Relaxed structures: TaNb2Mn

In TaNb2Mn, every Nb atom was replaced by V, Zr or Mo. Each began in the structure of TaNb2Mn, and the atoms and the lattice relaxed within its symmetry.

TaNb2Mn (Immm), relaxed in r2SCAN+rVV10 (our DFT code):
{"group": "Immm", "cell": {"a": 3.158, "b": 4.418, "c": 9.166}, "sites": [["Mn", "2c", 0, 0, 0.5], ["Nb", "4j", 0, 0.5, 0.2368], ["Ta", "2a", 0, 0, 0]]}

TaNb2Mn (Immm), relaxed in HISS (our DFT code):
{"group": "Immm", "cell": {"a": 3.151, "b": 4.415, "c": 9.285}, "sites": [["Mn", "2c", 0, 0, 0.5], ["Nb", "4j", 0, 0.5, 0.2325], ["Ta", "2a", 0, 0, 0]]}

TaV2Mn (Immm), relaxed in PBEsol (our DFT code):
{"group": "Immm", "cell": {"a": 2.98, "b": 4.162, "c": 8.658}, "sites": [["Mn", "2c", 0, 0, 0.5], ["Ta", "2a", 0, 0, 0], ["V", "4j", 0, 0.5, 0.238]]}

TaV2Mn (Immm), relaxed in LDA (VASP):
{"group": "Immm", "cell": {"a": 2.959, "b": 4.127, "c": 8.579}, "sites": [["Mn", "2c", 0, 0, 0.5], ["Ta", "2a", 0, 0, 0], ["V", "4j", 0, 0.5, 0.2384]]}

TaV2Mn (Immm), relaxed in r2SCAN+rVV10 (our DFT code):
{"group": "Immm", "cell": {"a": 2.992, "b": 4.162, "c": 8.735}, "sites": [["Mn", "2c", 0, 0, 0.5], ["Ta", "2a", 0, 0, 0], ["V", "4j", 0, 0.5, 0.2369]]}

TaV2Mn (Immm), relaxed in TM (VASP):
{"group": "Immm", "cell": {"a": 2.996, "b": 4.195, "c": 8.707}, "sites": [["Mn", "2c", 0, 0, 0.5], ["Ta", "2a", 0, 0, 0], ["V", "4j", 0, 0.5, 0.2373]]}

TaV2Mn (Immm), relaxed in HSE06 (our DFT code):
{"group": "Immm", "cell": {"a": 2.993, "b": 4.124, "c": 8.824}, "sites": [["Mn", "2c", 0, 0, 0.5], ["Ta", "2a", 0, 0, 0], ["V", "4j", 0, 0.5, 0.2353]]}

TaV2Mn (Immm), relaxed in HISS (our DFT code):
{"group": "Immm", "cell": {"a": 2.995, "b": 4.103, "c": 8.835}, "sites": [["Mn", "2c", 0, 0, 0.5], ["Ta", "2a", 0, 0, 0], ["V", "4j", 0, 0.5, 0.2346]]}

TaZr2Mn (Immm), relaxed in PBEsol (our DFT code):
{"group": "Immm", "cell": {"a": 3.196, "b": 4.734, "c": 9.252}, "sites": [["Mn", "2c", 0, 0, 0.5], ["Ta", "2a", 0, 0, 0], ["Zr", "4j", 0, 0.5, 0.2228]]}

TaZr2Mn (Immm), relaxed in LDA (VASP):
{"group": "Immm", "cell": {"a": 3.166, "b": 4.716, "c": 9.139}, "sites": [["Mn", "2c", 0, 0, 0.5], ["Ta", "2a", 0, 0, 0], ["Zr", "4j", 0, 0.5, 0.2232]]}

TaZr2Mn (Immm), relaxed in r2SCAN+rVV10 (our DFT code):
{"group": "Immm", "cell": {"a": 3.229, "b": 4.729, "c": 9.412}, "sites": [["Mn", "2c", 0, 0, 0.5], ["Ta", "2a", 0, 0, 0], ["Zr", "4j", 0, 0.5, 0.2188]]}

TaZr2Mn (Immm), relaxed in TM (VASP):
{"group": "Immm", "cell": {"a": 3.228, "b": 4.736, "c": 9.372}, "sites": [["Mn", "2c", 0, 0, 0.5], ["Ta", "2a", 0, 0, 0], ["Zr", "4j", 0, 0.5, 0.221]]}

TaZr2Mn (Immm), relaxed in HSE06 (our DFT code):
{"group": "Immm", "cell": {"a": 3.238, "b": 4.719, "c": 9.55}, "sites": [["Mn", "2c", 0, 0, 0.5], ["Ta", "2a", 0, 0, 0], ["Zr", "4j", 0, 0.5, 0.2142]]}

TaZr2Mn (Immm), relaxed in HISS (our DFT code):
{"group": "Immm", "cell": {"a": 3.256, "b": 4.716, "c": 9.592}, "sites": [["Mn", "2c", 0, 0, 0.5], ["Ta", "2a", 0, 0, 0], ["Zr", "4j", 0, 0.5, 0.213]]}

TaMo2Mn (Immm), relaxed in PBEsol (our DFT code):
{"group": "Immm", "cell": {"a": 3.093, "b": 4.341, "c": 8.76}, "sites": [["Mn", "2c", 0, 0, 0.5], ["Mo", "4j", 0, 0.5, 0.2461], ["Ta", "2a", 0, 0, 0]]}

TaMo2Mn (Immm), relaxed in LDA (VASP):
{"group": "Immm", "cell": {"a": 3.075, "b": 4.318, "c": 8.701}, "sites": [["Mn", "2c", 0, 0, 0.5], ["Mo", "4j", 0, 0.5, 0.246], ["Ta", "2a", 0, 0, 0]]}

TaMo2Mn (Immm), relaxed in r2SCAN+rVV10 (our DFT code):
{"group": "Immm", "cell": {"a": 3.104, "b": 4.356, "c": 8.8}, "sites": [["Mn", "2c", 0, 0, 0.5], ["Mo", "4j", 0, 0.5, 0.2455], ["Ta", "2a", 0, 0, 0]]}

TaMo2Mn (Immm), relaxed in TM (VASP):
{"group": "Immm", "cell": {"a": 3.111, "b": 4.369, "c": 8.803}, "sites": [["Mn", "2c", 0, 0, 0.5], ["Mo", "4j", 0, 0.5, 0.2453], ["Ta", "2a", 0, 0, 0]]}

TaMo2Mn (Immm), relaxed in HSE06 (our DFT code):
{"group": "Immm", "cell": {"a": 3.106, "b": 4.356, "c": 8.808}, "sites": [["Mn", "2c", 0, 0, 0.5], ["Mo", "4j", 0, 0.5, 0.2438], ["Ta", "2a", 0, 0, 0]]}

TaMo2Mn (Immm), relaxed in HISS (our DFT code):
{"group": "Immm", "cell": {"a": 3.105, "b": 4.355, "c": 8.803}, "sites": [["Mn", "2c", 0, 0, 0.5], ["Mo", "4j", 0, 0.5, 0.2426], ["Ta", "2a", 0, 0, 0]]}

TaZr2Mn (Immm), held on the lattice of TaNb2Mn, relaxed in r2SCAN (our DFT code):
{"group": "Immm", "cell": {"a": 3.166, "b": 4.427, "c": 9.197}, "sites": [["Mn", "2c", 0, 0, 0.5], ["Ta", "2a", 0, 0, 0], ["Zr", "4j", 0, 0.5, 0.2242]]}

TaZr2Mn (Immm), held on the lattice of TaNb2Mn, relaxed in PBEsol (our DFT code):
{"group": "Immm", "cell": {"a": 3.145, "b": 4.418, "c": 9.053}, "sites": [["Mn", "2c", 0, 0, 0.5], ["Ta", "2a", 0, 0, 0], ["Zr", "4j", 0, 0.5, 0.2279]]}

TaZr2Mn (Immm), held on the lattice of TaNb2Mn, relaxed in LDA (VASP):
{"group": "Immm", "cell": {"a": 3.135, "b": 4.417, "c": 8.977}, "sites": [["Mn", "2c", 0, 0, 0.5], ["Ta", "2a", 0, 0, 0], ["Zr", "4j", 0, 0.5, 0.2279]]}

TaZr2Mn (Immm), held on the lattice of TaNb2Mn, relaxed in r2SCAN+rVV10 (our DFT code):
{"group": "Immm", "cell": {"a": 3.158, "b": 4.417, "c": 9.166}, "sites": [["Mn", "2c", 0, 0, 0.5], ["Ta", "2a", 0, 0, 0], ["Zr", "4j", 0, 0.5, 0.2247]]}

TaZr2Mn (Immm), held on the lattice of TaNb2Mn, relaxed in TM (VASP):
{"group": "Immm", "cell": {"a": 3.161, "b": 4.438, "c": 9.111}, "sites": [["Mn", "2c", 0, 0, 0.5], ["Ta", "2a", 0, 0, 0], ["Zr", "4j", 0, 0.5, 0.2262]]}

TaZr2Mn (Immm), held on the lattice of TaNb2Mn, relaxed in HSE06 (our DFT code):
{"group": "Immm", "cell": {"a": 3.153, "b": 4.411, "c": 9.254}, "sites": [["Mn", "2c", 0, 0, 0.5], ["Ta", "2a", 0, 0, 0], ["Zr", "4j", 0, 0.5, 0.2186]]}

TaZr2Mn (Immm), held on the lattice of TaNb2Mn, relaxed in HISS (our DFT code):
{"group": "Immm", "cell": {"a": 3.151, "b": 4.415, "c": 9.287}, "sites": [["Mn", "2c", 0, 0, 0.5], ["Ta", "2a", 0, 0, 0], ["Zr", "4j", 0, 0.5, 0.216]]}
